Relaxed structures: LaNdO3

Biaxial strain was applied to LaNdO3 in the (0001) plane. Positive strain is tensile. The atoms and the rest of the lattice relaxed, so that the only stress is the imposed one.

LaNdO3 (P3m1), spin-polarized, relaxed in PBE (VASP):
{"group": "P3m1", "cell": {"a": 3.873, "c": 6.156}, "sites": [["La", "1a", 0, 0, 0.7616], ["Nd", "1c", "2/3", "1/3", 0.2559], ["O", "1a", 0, 0, 0.3485], ["O", "1b", "1/3", "2/3", 0.9956], ["O", "1c", "2/3", "1/3", 0.6384]]}

LaNdO3 (P3m1), -1% biaxial strain in the (0001) plane, spin-polarized, relaxed in PBE (VASP):
{"group": "P3m1", "cell": {"a": 3.834, "c": 6.225}, "sites": [["La", "1a", 0, 0, 0.7615], ["Nd", "1c", "2/3", "1/3", 0.2556], ["O", "1a", 0, 0, 0.3496], ["O", "1b", "1/3", "2/3", 0.9963], ["O", "1c", "2/3", "1/3", 0.6371]]}

LaNdO3 (P3m1), -0.5% biaxial strain in the (0001) plane, spin-polarized, relaxed in PBE (VASP):
{"group": "P3m1", "cell": {"a": 3.853, "c": 6.19}, "sites": [["La", "1a", 0, 0, 0.7616], ["Nd", "1c", "2/3", "1/3", 0.2558], ["O", "1a", 0, 0, 0.349], ["O", "1b", "1/3", "2/3", 0.9959], ["O", "1c", "2/3", "1/3", 0.6377]]}

LaNdO3 (P3m1), +0.5% biaxial strain in the (0001) plane, spin-polarized, relaxed in PBE (VASP):
{"group": "P3m1", "cell": {"a": 3.892, "c": 6.121}, "sites": [["La", "1a", 0, 0, 0.7617], ["Nd", "1c", "2/3", "1/3", 0.2561], ["O", "1a", 0, 0, 0.348], ["O", "1b", "1/3", "2/3", 0.9952], ["O", "1c", "2/3", "1/3", 0.6391]]}

LaNdO3 (P3m1), +1% biaxial strain in the (0001) plane, spin-polarized, relaxed in PBE (VASP):
{"group": "P3m1", "cell": {"a": 3.911, "c": 6.086}, "sites": [["La", "1a", 0, 0, 0.7619], ["Nd", "1c", "2/3", "1/3", 0.2562], ["O", "1a", 0, 0, 0.3474], ["O", "1b", "1/3", "2/3", 0.9948], ["O", "1c", "2/3", "1/3", 0.6397]]}

LaNdO3 (P3m1), +1% biaxial strain in the (0001) plane, other dimensions held, spin-polarized, relaxed in PBE (VASP):
{"group": "P3m1", "cell": {"a": 3.911, "c": 6.156}, "sites": [["La", "1a", 0, 0, 0.7613], ["Nd", "1c", "2/3", "1/3", 0.2576], ["O", "1a", 0, 0, 0.3481], ["O", "1b", "1/3", "2/3", 0.9942], ["O", "1c", "2/3", "1/3", 0.6389]]}
